Computed properties of CrPdOSe (Cm)

The starting structure is that of PtCoO2 (R-3m), with Co replaced by Cr and Pt replaced by Pd and half of the O replaced by Se in one ordered arrangement.

The geometry is from LDA (VASP, 520 eV cutoff) under symmetry constraints. Single-point runs followed with LAK (VASP). Values from the machine-learned potential PET-OMat-S follow a separate relaxation.

Computing times, on virtual CPUs of a shared server
Method | k-points | One run
LDA (VASP) | 12×7×12 | 3 min on 12 CPUs
LAK (VASP) | 12×7×12 | 6.6 min on 16 CPUs
PET-OMat-S | n/a | under 1 s on 1 CPU
One run is the wall time to compute the 8-atom cell from scratch, at fixed geometry with those k-points, plus any analysis of its bands, orbitals and charges, which differs between methods.

The relaxed crystal lies within 0.1 Å of the higher symmetry R3m. In a test of crystals so near a higher symmetry, about one in twenty had stopped over 1 meV per atom short of its minimum. The density of states is a broadened average over interpolated bands, and can be 20% or more from the value at the Fermi level itself. Bulk CrPdOSe was computed with one antiparallel order, which can lower its symmetry. At its relaxed geometry under LDA, the parallel order ends about 125 meV per magnetic atom higher, and no other order was tried. The k-mesh alone can make changes of about 3% in the density of states, so its trend here is hardly resolved.

The crystal is monoclinic (Cm). Its primitive cell in fractional coordinates:
a, b, c = 3.028, 5.139, 7.155 Å; α, β, γ = 97.38°, 102.22°, 90°
O 0.1619 0.0561 0.3238
O 0.6618 0.5562 0.3236
Cr 0.7255 0.2391 0.4509
Cr 0.2255 0.7387 0.451
Se 0.3472 0.4478 0.6943
Se 0.8472 0.9478 0.6943
Pd 0.0155 0.0071 0.0311
Pd 0.5155 0.5071 0.031

Property | Method and value
Formation energy (eV/atom) | LDA gives −0.760
Volume per atom (Å³) | LDA gives 13.49, PET-OMat-S gives 15.99
Bulk modulus (GPa) | PET-OMat-S gives 97
Density of states within 0.4 eV of E_F (states/eV per atom) | LDA gives 0.64, LAK gives 0.44

It has no band gap in LDA, and the states at the Fermi level are mainly Cr d and Pd d.

At 0 K, PET-OMat-S finds no imaginary vibration in a supercell of 64 atoms.